Triclinic MnV2P4O14 from first principles

The starting structure is that of HgV2P4O14 (P-1), with Hg replaced by Mn.

VASP relaxed the atoms and the lattice in PBE+U, with PBE PAW potentials (O, P, V_pv, Mn_pv), a 520 eV cutoff, Gaussian smearing of 0.05 eV, U = 3.25 eV on V d, U = 3.9 eV on Mn d and 5×4×3 k-points along the computed cell's own vectors. r2SCAN was run once at that geometry, with no U, from the same starting spins. The spins are collinear and spin–orbit coupling is left out, so no moment has an orbital part. An atom's moment is the part within a sphere round it, so the atoms' moments needn't add up to the cell's. In a test, such moments on V to Ni lay typically 0.2 to 0.4 μB from measured ordered moments. In a test, a search of spin orders like the one below ended with antiparallel spins for three in four known antiferromagnets, and with parallel ones for seven in eight ferromagnets.

Computing times, on virtual CPUs of a shared Intel Xeon server
Method | k-points | Work | Runs | Total CPU time
PBE+U (VASP) | 5×4×3 | 1 cell of 21 atoms, relaxed | 4 | 2.1 h
r2SCAN (VASP) | 5×4×3 | 1 cell of 21 atoms, fixed geometry | 1 | 71 min
A total includes any relaxation, mostly from another method's geometry, and further runs for band edges, spin states, other properties or references, whose cells and meshes can differ.

The PBE+U formation energy is against the pure elements, each relaxed by the same method but with no U on V or Mn. It includes the fitted corrections of Wang et al. (2021) that the Materials Project uses: −0.687 eV for each O, −1.700 eV for each V and −1.668 eV for each Mn. In a test on known compounds, such values lay typically 0.05 eV per atom from measured enthalpies, and over 0.18 in one case of ten. It doesn't show whether the crystal is stable against other compounds.

Net spin moment of the 21-atom cell: PBE+U gives 9.00 μB, r2SCAN gives 9.00 μB
Formation energy: PBE+U gives −2.656 eV/atom
Volume: PBE+U gives 12.31 Å³ per atom

In PBE+U the state given has parallel spins, and a gap at the computed k-points. Its spins started with sizes of 3 μB on V and 5 μB on Mn. The crystal was first relaxed from a start with parallel spins, and two other patterns of signs were then tried at that geometry. The first state is the one given. The nearest other had antiparallel spins that don't cancel, with a net moment of 5.00 μB for this cell, and lay within 1 meV per atom of Mn or V of it, above or below. So small a difference leaves the true order open. The relaxation kept the symmetry of the atoms and their starting spins. Any distortions of under 0.02 Å were then averaged out.

The crystal is triclinic (P-1). Its 21-atom cell in extended XYZ format, in Å:
21
Lattice="4.8744 -0.0912 0.049 -1.9129 6.7574 0.2245 -0.4801 -0.2816 7.8778" pbc="T T T"
O 2.937 2.742 1.542
O -0.455 3.643 6.609
O 1.746 1.302 3.249
O 0.736 5.083 4.902
O 0.238 3.667 2.462
O 2.244 2.718 5.69
O 2.86 4.403 3.44
O -1.274 6.025 6.173
O 3.756 0.359 1.978
O 3.707 1.255 7.095
O -1.225 5.13 1.056
O 0.895 5.472 7.432
O 1.587 0.913 0.719
O -0.379 1.982 4.712
P -1.189 4.081 2.13
P 3.671 2.304 6.021
P 2.483 1.242 1.883
P -0.001 5.143 6.269
V 1.241 3.192 4.076
V 0 0 0
Mn -0.24 -0.141 3.939

Spin moments in μB, in the same order of atoms:
PBE+U: 0.00 0.00 0.00 0.00 −0.01 −0.01 0.00 0.00 0.00 0.00 0.00 0.00 0.00 0.00 0.01 0.01 0.01 0.01 1.92 1.89 4.69
r2SCAN: 0.00 0.00 0.01 0.01 −0.01 −0.01 0.02 0.02 0.02 0.00 0.00 0.00 0.00 0.02 0.01 0.01 0.01 0.01 1.89 1.85 4.64